Relaxed structures: SnSi4C5

The amount of N in SnSi4C5 was varied, by putting it in place of one C atom (site 3 of 5) in cells of 40 and 10 atoms. In each cell the atoms and the lattice relaxed.

N substituting for C (site 3 of 5) in SnSi4C5 (R3m), 5% N, relaxed in PBEsol (VASP):
{"group": "R3m", "cell": {"a": 6.347, "c": 38.99}, "sites": [["C", "3a", 0, 0, 0.3664], ["C", "3a", 0, 0, 0.4933], ["C", "3a", 0, 0, 0.6367], ["C", "3a", 0, 0, 0.9057], ["C", "9b", 0.0005, 0.5002, 0.6363], ["C", "9b", 0.0017, 0.5008, 0.097], ["C", "9b", 0.1667, 0.3334, 0.2396], ["C", "9b", 0.1673, 0.3346, 0.7004], ["C", "9b", 0.1684, 0.3367, 0.826], ["N", "3a", 0, 0, 0.0966], ["Si", "3a", 0, 0, 0.048], ["Si", "3a", 0, 0, 0.318], ["Si", "3a", 0, 0, 0.4463], ["Si", "3a", 0, 0, 0.5883], ["Si", "9b", 0.0004, 0.5002, 0.588], ["Si", "9b", 0.0011, 0.5005, 0.0483], ["Si", "9b", 0.0061, 0.5031, 0.446], ["Si", "9b", 0.1673, 0.3346, 0.6516], ["Sn", "3a", 0, 0, 0.8495], ["Sn", "9b", 0.1669, 0.3337, 0.1839]]}

N substituting for C (site 3 of 5) in SnSi4C5 (R3m), 20% N, relaxed in PBEsol (VASP):
10
Lattice="3.1872 0 0 -1.5936 2.7602 0 0 -1.8401 12.8395" pbc="T T T"
Sn 0 1.84 0.622
C 0 1.84 2.815
Si 0 0 3.403
C 0 0 5.291
Si 1.594 0.92 5.867
C 1.594 0.92 7.78
Si 1.594 -0.92 8.279
N 1.594 -0.92 10.136
Si 1.594 0.92 10.709
C 1.594 0.92 12.506
